Relaxed structures: Ti4V2Ge5

In Ti4V2Ge5, every Ti atom was replaced by Ni, Zr, Hf or Ta. Each began in the structure of Ti4V2Ge5, and the atoms and the lattice relaxed within its symmetry.

Ti4V2Ge5 (Ibam), relaxed in PBEsol:
{"group": "Ibam", "cell": {"a": 7.797, "b": 16.53, "c": 5.043}, "sites": [["Ge", "4a", 0, 0, 0.25], ["Ge", "8j", 0.0978, 0.4304, 0.5], ["Ge", "8j", 0.203, 0.2139, 0.5], ["Ti", "8j", 0.1093, 0.143, 0], ["Ti", "8j", 0.2401, 0.4355, 0], ["V", "8g", 0, 0.3085, 0.25]]}

Ti4V2Ge5 (Ibam), relaxed in HSE06:
{"group": "Ibam", "cell": {"a": 7.839, "b": 16.545, "c": 5.046}, "sites": [["Ge", "4a", 0, 0, 0.25], ["Ge", "8j", 0.0978, 0.4313, 0], ["Ge", "8j", 0.2025, 0.2144, 0], ["Ti", "8j", 0.1087, 0.1432, 0.5], ["Ti", "8j", 0.2403, 0.435, 0.5], ["V", "8g", 0, 0.3094, 0.25]]}

Ti4V2Ge5 (Ibam), relaxed in HSE12:
{"group": "Ibam", "cell": {"a": 7.828, "b": 16.504, "c": 5.032}, "sites": [["Ge", "4a", 0, 0, 0.25], ["Ge", "8j", 0.0979, 0.4317, 0], ["Ge", "8j", 0.2024, 0.2146, 0], ["Ti", "8j", 0.1085, 0.1431, 0.5], ["Ti", "8j", 0.2402, 0.4347, 0.5], ["V", "8g", 0, 0.3097, 0.25]]}

Ni4V2Ge5 (Ibam), relaxed in PBEsol:
{"group": "Ibam", "cell": {"a": 6.962, "b": 16.903, "c": 5.011}, "sites": [["Ge", "4a", 0, 0, 0.25], ["Ge", "8j", 0.1251, 0.4337, 0], ["Ge", "8j", 0.176, 0.1997, 0], ["Ni", "8j", 0.1566, 0.1785, 0.5], ["Ni", "8j", 0.2273, 0.4321, 0.5], ["V", "8g", 0, 0.3124, 0.25]]}

Zr4V2Ge5 (Ibam), relaxed in PBEsol:
{"group": "Ibam", "cell": {"a": 8.181, "b": 17.226, "c": 5.257}, "sites": [["Ge", "4a", 0, 0, 0.25], ["Ge", "8j", 0.0968, 0.4218, 0], ["Ge", "8j", 0.2052, 0.2149, 0], ["V", "8g", 0, 0.3052, 0.25], ["Zr", "8j", 0.1091, 0.1446, 0.5], ["Zr", "8j", 0.2315, 0.4387, 0.5]]}

Hf4V2Ge5 (Ibam), relaxed in PBEsol:
{"group": "Ibam", "cell": {"a": 8.119, "b": 17.099, "c": 5.209}, "sites": [["Ge", "4a", 0, 0, 0.25], ["Ge", "8j", 0.0967, 0.424, 0], ["Ge", "8j", 0.2048, 0.2152, 0], ["Hf", "8j", 0.1086, 0.1447, 0.5], ["Hf", "8j", 0.2341, 0.4376, 0.5], ["V", "8g", 0, 0.306, 0.25]]}

Ta4V2Ge5 (Ibam), relaxed in PBEsol:
{"group": "Ibam", "cell": {"a": 7.883, "b": 16.772, "c": 5.053}, "sites": [["Ge", "4a", 0, 0, 0.25], ["Ge", "8j", 0.0958, 0.4295, 0], ["Ge", "8j", 0.2061, 0.2176, 0], ["Ta", "8j", 0.1049, 0.1461, 0.5], ["Ta", "8j", 0.2433, 0.4333, 0.5], ["V", "8g", 0, 0.3078, 0.25]]}

Ta4V2Ge5 (Ibam), relaxed in HSE06:
{"group": "Ibam", "cell": {"a": 7.929, "b": 16.787, "c": 5.058}, "sites": [["Ge", "4a", 0, 0, 0.25], ["Ge", "8j", 0.0945, 0.4306, 0], ["Ge", "8j", 0.2048, 0.218, 0], ["Ta", "8j", 0.1053, 0.1463, 0.5], ["Ta", "8j", 0.244, 0.4328, 0.5], ["V", "8g", 0, 0.3084, 0.25]]}

Ta4V2Ge5 (Ibam), relaxed in HSE12:
{"group": "Ibam", "cell": {"a": 7.926, "b": 16.746, "c": 5.047}, "sites": [["Ge", "4a", 0, 0, 0.25], ["Ge", "8j", 0.094, 0.4308, 0], ["Ge", "8j", 0.2044, 0.2182, 0], ["Ta", "8j", 0.1056, 0.1463, 0.5], ["Ta", "8j", 0.2439, 0.4326, 0.5], ["V", "8g", 0, 0.3084, 0.25]]}

Ni4V2Ge5 (Ibam), held on the lattice of Ti4V2Ge5, relaxed in r2SCAN:
{"group": "Ibam", "cell": {"a": 7.86, "b": 16.62, "c": 5.076}, "sites": [["Ge", "4a", 0, 0, 0.25], ["Ge", "8j", 0.1296, 0.433, 0], ["Ge", "8j", 0.1734, 0.1995, 0], ["Ni", "8j", 0.1611, 0.1792, 0.5], ["Ni", "8j", 0.1883, 0.4255, 0.5], ["V", "8g", 0, 0.3084, 0.25]]}

Ni4V2Ge5 (Ibam), held on the lattice of Ti4V2Ge5, relaxed in PBEsol:
{"group": "Ibam", "cell": {"a": 7.799, "b": 16.532, "c": 5.04}, "sites": [["Ge", "4a", 0, 0, 0.25], ["Ge", "8j", 0.1302, 0.4337, 0], ["Ge", "8j", 0.172, 0.1992, 0], ["Ni", "8j", 0.1614, 0.1784, 0.5], ["Ni", "8j", 0.1891, 0.4252, 0.5], ["V", "8g", 0, 0.3086, 0.25]]}
